Hexagonal Sr2Mg6Zn3 from first principles

The starting structure is a calculated one from the Alexandria database (agm003349917).

How was it computed?
r2SCAN: meta-GGA DFT (our DFT code), gave the structure
HSE06: hybrid DFT (our DFT code), at the r2SCAN geometry
PBEsol: plane-wave DFT (our DFT code), relaxed for itself
MACE-MPA-0: machine-learned potential, relaxed for itself

Computing times, on virtual CPUs of a shared AMD EPYC server
Method | k-points | One run
r2SCAN (our DFT code) | 5×5×8 | 1.7 min on 1 CPU
r2SCAN (VASP) | 5×5×8 | not given
PBEsol (our DFT code) | 5×5×8 | 58 s on 1 CPU
r2SCAN+D3(BJ)-ATM (our DFT code) | 5×5×8 | 90 s on 1 CPU
TM (VASP) | 5×5×8 | not given
HSE06 (our DFT code) | 5×5×8 | 52 s on 8 CPUs
HSE12s (our DFT code) | 5×5×8 | 57 s on 8 CPUs
MACE-MPA-0 | n/a | under 1 s on 1 CPU
One run is the wall time to compute the 11-atom cell from scratch, at fixed geometry with those k-points, plus any analysis of its bands, orbitals and charges, which differs between methods.

HSE06 tends to make a metal's bands too wide and its moments too large, so a GGA is often nearer to measurement. The density of states is a broadened average over interpolated bands, and can be 20% or more from the value at the Fermi level itself.

What does the calculation predict?
Property | r2SCAN | HSE06 | PBEsol | MACE-MPA-0
Formation energy (eV/atom) | −0.068 | n/a | −0.055 | −0.076
Volume per atom (Å³) | 25.76 | n/a | 25.13 | 26.21
Bulk modulus (GPa) | n/a | n/a | n/a | 29
Density of states within 0.4 eV of E_F (states/eV per atom) | 0.56 | 0.51 | 0.60 | n/a
Highest phonon at Γ (cm⁻¹) | n/a | n/a | 251 | 231

It has no band gap in r2SCAN, and the states at the Fermi level are mainly Mg p and Zn p. It has none in HSE06 or HSE12s either.

What is known of its stability?
At 0 K, MACE-MPA-0 finds no imaginary vibration in a supercell of 22 atoms.

Where are the atoms?
The crystal is hexagonal, P-62m (No. 189), with a = 8.579 Å, c = 4.445 Å. Its sites are Mg 3f (0, 0.7964, 0), 3g (0, 0.2899, 1/2); Zn 3g (0, 0.6160, 1/2); Sr 2c (1/3, 2/3, 0).